Relaxed structures: ZrTiFe2Ir2Ga2

The Ga and Zr atoms of ZrTiFe2Ir2Ga2 were arranged in different patterns on the sites that they share. All patterns used one cell of 16 atoms with 6 of these sites, and the atoms and the lattice relaxed.

ZrTiFe2Ir2Ga2 (P-4m2), P-4m2 order with 100% unlike pairs, relaxed in r2SCAN (VASP):
{"group": "P-4m2", "cell": {"a": 4.288, "c": 6.098}, "sites": [["Fe", "2g", 0, 0.5, 0.7388], ["Ga", "1b", 0.5, 0.5, 0], ["Ga", "1d", 0, 0, 0.5], ["Ir", "2g", 0, 0.5, 0.2611], ["Ti", "1c", 0.5, 0.5, 0.5], ["Zr", "1a", 0, 0, 0]]}

ZrTiFe2Ir2Ga2 (P-4m2), P-4m2 order with 100% unlike pairs, relaxed in PBEsol (VASP):
{"group": "P-4m2", "cell": {"a": 4.262, "c": 6.066}, "sites": [["Fe", "2g", 0, 0.5, 0.7386], ["Ga", "1b", 0.5, 0.5, 0], ["Ga", "1d", 0, 0, 0.5], ["Ir", "2g", 0, 0.5, 0.2611], ["Ti", "1c", 0.5, 0.5, 0.5], ["Zr", "1a", 0, 0, 0]]}

ZrTiFe2Ir2Ga2 (P-4m2), P-4m2 order with 67% unlike pairs, relaxed in r2SCAN (VASP):
{"group": "P-4m2", "cell": {"a": 4.211, "c": 6.327}, "sites": [["Fe", "2g", 0, 0.5, 0.7371], ["Ga", "1a", 0, 0, 0], ["Ga", "1d", 0, 0, 0.5], ["Ir", "2g", 0, 0.5, 0.2617], ["Ti", "1c", 0.5, 0.5, 0.5], ["Zr", "1b", 0.5, 0.5, 0]]}

ZrTiFe2Ir2Ga2 (P-4m2), P-4m2 order with 67% unlike pairs, relaxed in PBEsol (VASP):
{"group": "P-4m2", "cell": {"a": 4.155, "c": 6.38}, "sites": [["Fe", "2g", 0, 0.5, 0.7362], ["Ga", "1a", 0, 0, 0], ["Ga", "1d", 0, 0, 0.5], ["Ir", "2g", 0, 0.5, 0.2621], ["Ti", "1c", 0.5, 0.5, 0.5], ["Zr", "1b", 0.5, 0.5, 0]]}

ZrTiFe2Ir2Ga2 (I-4), relaxed in PBEsol (VASP):
{"group": "I-4", "cell": {"a": 6.048, "c": 12.13}, "sites": [["Fe", "8g", 0.242, 0.7501, 0.1238], ["Ga", "2a", 0, 0, 0], ["Ga", "2c", 0, 0.5, 0.25], ["Ga", "4e", 0, 0, 0.2556], ["Ir", "8g", 0.2383, 0.2474, 0.1247], ["Ti", "4f", 0, 0.5, 0.0027], ["Zr", "2b", 0, 0, 0.5], ["Zr", "2d", 0, 0.5, 0.75]]}

ZrTiFe2Ir2Ga2 (I222), relaxed in PBEsol (VASP):
{"group": "I222", "cell": {"a": 5.919, "b": 6.14, "c": 12.167}, "sites": [["Fe", "8k", 0.2427, 0.2424, 0.8721], ["Ga", "2a", 0, 0, 0], ["Ga", "2d", 0, 0.5, 0], ["Ga", "4i", 0, 0, 0.2576], ["Ir", "8k", 0.2394, 0.244, 0.1288], ["Ti", "4j", 0, 0.5, 0.2471], ["Zr", "2b", 0, 0.5, 0.5], ["Zr", "2c", 0, 0, 0.5]]}
